Relaxed structures: LiNbO2

Superlattices of LiNbO2 and NaNbO2 were built with (0001) interfaces. Each has n planes of Li and then n of Na, and n was varied. Each stands free: its atoms and lattice relaxed, so the two kinds of layer share one in-plane lattice. The two pure crystals are given unstrained, in the same structure.

NaLiNb2O4 (P-3m1), 1 + 1 superlattice, relaxed in PBEsol (VASP):
{"group": "P-3m1", "cell": {"a": 2.919, "c": 10.957}, "sites": [["Li", "1b", 0, 0, 0.5], ["Na", "1a", 0, 0, 0], ["Nb", "2d", "1/3", "2/3", 0.7362], ["O", "2d", "1/3", "2/3", 0.145], ["O", "2d", "1/3", "2/3", 0.3831]]}

NaLiNb2O4 (P-3m1), 1 + 1 superlattice, relaxed in r2SCAN (VASP):
{"group": "P-3m1", "cell": {"a": 2.93, "c": 10.959}, "sites": [["Li", "1b", 0, 0, 0.5], ["Na", "1a", 0, 0, 0], ["Nb", "2d", "1/3", "2/3", 0.737], ["O", "2d", "1/3", "2/3", 0.1434], ["O", "2d", "1/3", "2/3", 0.3832]]}

NaLiNb2O4 (P-6m2), 2 + 2 superlattice, relaxed in r2SCAN (VASP):
{"group": "P-6m2", "cell": {"a": 2.93, "c": 21.918}, "sites": [["Li", "2g", 0, 0, 0.3814], ["Na", "2g", 0, 0, 0.1315], ["Nb", "1e", "2/3", "1/3", 0], ["Nb", "1f", "2/3", "1/3", 0.5], ["Nb", "2h", "1/3", "2/3", 0.263], ["O", "2h", "1/3", "2/3", 0.0598], ["O", "2h", "1/3", "2/3", 0.4399], ["O", "2i", "2/3", "1/3", 0.2032], ["O", "2i", "2/3", "1/3", 0.3231]]}

NaNbO2 (P63/mmc), relaxed in PBEsol (VASP):
{"group": "P6_3/mmc", "cell": {"a": 2.946, "c": 11.514}, "sites": [["Na", "2a", 0, 0, 0], ["Nb", "2c", "1/3", "2/3", 0.25], ["O", "4f", "1/3", "2/3", 0.6376]]}

NaNbO2 (P63/mmc), relaxed in r2SCAN (VASP):
{"group": "P6_3/mmc", "cell": {"a": 2.957, "c": 11.488}, "sites": [["Na", "2a", 0, 0, 0], ["Nb", "2c", "1/3", "2/3", 0.25], ["O", "4f", "1/3", "2/3", 0.6365]]}
